Computed properties of Mg3Y3Au2Cu (P-62m)

The starting structure is a calculated one from the Open Quantum Materials Database.

Method
r2SCAN: meta-GGA DFT (our DFT code), gave the structure
HSE06: hybrid DFT (our DFT code), at the r2SCAN geometry
PBEsol: plane-wave DFT (our DFT code), relaxed for itself
PET-OMAD-S: machine-learned potential, relaxed for itself

Computing times, on virtual CPUs of a shared AMD EPYC server
Method | k-points | One run
r2SCAN (our DFT code) | 5×5×8 | 70 s on 1 CPU
r2SCAN (VASP) | 5×5×8 | not given
PBEsol (our DFT code) | 5×5×8 | 44 s on 1 CPU
SCAN+rVV10 (VASP) | 5×5×8 | not given
r2SCAN+SOC (our DFT code) | 5×5×8 | 76 s on 2 CPUs
HSE06 (our DFT code) | 5×5×8 | 2 min on 6 CPUs
PET-OMAD-S | n/a | under 1 s on 1 CPU
One run is the wall time to compute the 9-atom cell from scratch, at fixed geometry with those k-points, plus any analysis of its bands, orbitals and charges, which differs between methods.

HSE06 tends to make a metal's bands too wide and its moments too large, so a GGA is often nearer to measurement. The density of states is a broadened average over interpolated bands, and can be 20% or more from the value at the Fermi level itself.

Structure
The crystal is hexagonal (P-62m). Its primitive cell in fractional coordinates:
a, b, c = 7.598, 7.598, 3.997 Å; α, β, γ = 90°, 90°, 120°
Mg 0.761 0 0.5
Mg 0.239 0.239 0.5
Mg 0 0.761 0.5
Cu 0 0 0
Y 0.4121 0 0
Y 0.5879 0.5879 0
Y 0 0.4121 0
Au 0.3333 0.6667 0.5
Au 0.6667 0.3333 0.5

Properties
Formation energy (eV/atom): r2SCAN gives −0.584, PBEsol gives −0.544, PET-OMAD-S gives −0.537
Volume per atom (Å³): r2SCAN gives 22.20, PBEsol gives 21.60, PET-OMAD-S gives 21.57
Bulk modulus (GPa): PBEsol gives 74, PET-OMAD-S gives 68
Density of states at E_F (states/eV per atom): r2SCAN gives 0.73, HSE06 gives 0.63, PBEsol gives 0.78
Highest phonon at Γ (cm⁻¹): PBEsol gives 261, PET-OMAD-S gives 254

It has no band gap in r2SCAN. It has none in HSE06 either.

Stability
At 0 K, PBEsol finds no imaginary vibration at the zone centre.